Relaxed structures: In3GaSe4

In In3GaSe4, one Se atom in 16 (site 3 of 4) was replaced by S or Te. All runs used one cell of 32 atoms, in which the atoms and the lattice relaxed.

S substituting for Se (site 3 of 4) in In3GaSe4 (P3m1), 1 in 16, relaxed in PBE+D3(BJ) (VASP):
{"group": "P3m1", "cell": {"a": 7.908, "c": 16.559}, "sites": [["Ga", "1c", "2/3", "1/3", 0.1664], ["Ga", "3d", 0.1668, 0.3337, 0.1665], ["In", "1a", 0, 0, 0.6667], ["In", "1a", 0, 0, 0.8351], ["In", "1c", "2/3", "1/3", 0.325], ["In", "3d", 0.167, 0.3339, 0.3251], ["In", "3d", 0.5003, 0.0007, 0.8341], ["In", "3d", 0.5016, 0.0033, 0.6655], ["S", "1c", "2/3", "1/3", 0.5955], ["Se", "1a", 0, 0, 0.1], ["Se", "1a", 0, 0, 0.4048], ["Se", "1c", "2/3", "1/3", 0.9152], ["Se", "3d", 0.1664, 0.3328, 0.5859], ["Se", "3d", 0.1671, 0.3342, 0.9148], ["Se", "3d", 0.5, 0, 0.0997], ["Se", "3d", 0.5002, 0.0005, 0.4055]]}

Te substituting for Se (site 3 of 4) in In3GaSe4 (P3m1), 1 in 16, relaxed in PBE+D3(BJ) (VASP):
{"group": "P3m1", "cell": {"a": 7.963, "c": 16.674}, "sites": [["Ga", "1c", "2/3", "1/3", 0.1652], ["Ga", "3d", 0.1663, 0.3326, 0.1652], ["In", "1a", 0, 0, 0.6686], ["In", "1a", 0, 0, 0.8362], ["In", "1c", "2/3", "1/3", 0.3228], ["In", "3d", 0.0013, 0.5007, 0.8375], ["In", "3d", 0.0045, 0.5022, 0.6705], ["In", "3d", 0.166, 0.332, 0.3228], ["Se", "1a", 0, 0, 0.0993], ["Se", "1a", 0, 0, 0.4029], ["Se", "1c", "2/3", "1/3", 0.9156], ["Se", "3d", 0.0001, 0.5, 0.1], ["Se", "3d", 0.001, 0.5005, 0.4014], ["Se", "3d", 0.1661, 0.3321, 0.9165], ["Se", "3d", 0.1671, 0.3342, 0.5904], ["Te", "1c", "2/3", "1/3", 0.5771]]}
